NbMo (P4/mmm)

This crystal was derived from Mo (Im-3m) by making a 3 + 3 superlattice of Mo and Nb (001) planes.

How was it computed?
PBE: plane-wave DFT (Quantum ESPRESSO), gave the structure
PET-OMat-S: machine-learned potential, relaxed for itself

Computing times, on virtual CPUs of a shared server
Method | k-points | One run
PBE (Quantum ESPRESSO) | 12×12×4 | 2.5 min on 2 CPUs
PET-OMat-S | n/a | under 1 s on 1 CPU
One run is the wall time to compute the 6-atom cell from scratch, at fixed geometry with those k-points, plus any analysis of its bands, orbitals and charges, which differs between methods.

The plasma energy is the unscreened one, from the bands' slopes on the Fermi surface, which was sampled on a fine grid of its own, and not on the k-mesh. It is not the plasmon's energy, which is shifted by transitions between bands. Among metals that have been measured, Drude fits to optical data mostly come within 10% of such values for simple and noble metals. They are up to about 40% lower for transition metals and their compounds, and lower still for strongly correlated ones. The mean over directions is a root mean square. The product ρλ of resistivity and mean free path follows from the Fermi surface alone, which was sampled on a fine grid of its own, and not on the k-mesh. It assumes one mean free path λ for all electrons, and gives neither ρ nor λ by itself. The smaller it is, the less resistivity a thin film's or wire's surfaces add. As a guide to real films it is rough: among metals that have been measured, fits to resistivity against thickness match it for some, and are larger for most, at times tenfold. The mean over directions is a harmonic one.

Where are the atoms?
data_NbMo
_symmetry_space_group_name_H-M 'P4/mmm'
_symmetry_Int_Tables_number 123
_cell_length_a 3.218
_cell_length_b 3.218
_cell_length_c 9.742
_cell_angle_alpha 90
_cell_angle_beta 90
_cell_angle_gamma 90
loop_
_atom_site_label
_atom_site_fract_x
_atom_site_fract_y
_atom_site_fract_z
Nb1 0 0 0.3254
Mo1 0 0 0
Mo2 0.5 0.5 0.1598
Nb2 0.5 0.5 0.5

What is known of its stability?
At 0 K, PET-OMat-S finds no imaginary vibration in a supercell of 24 atoms.

What does the calculation predict?
Formation energy (eV/atom): PBE gives −0.070, PET-OMat-S gives −0.049
Volume per atom (Å³): PBE gives 16.81, PET-OMat-S gives 16.96
Drude plasma energy (mean over directions), in eV: PBE gives 7.20
Resistivity times mean free path, ρλ (mean over directions), in 10⁻¹⁶ Ω m²: PBE gives 7.32

It has no band gap in PBE, and the states at the Fermi level are mainly Nb d and Mo d.

What has been measured?
A sample of this composition has been made, with a cell that fits Im-3m (Goud, 2023).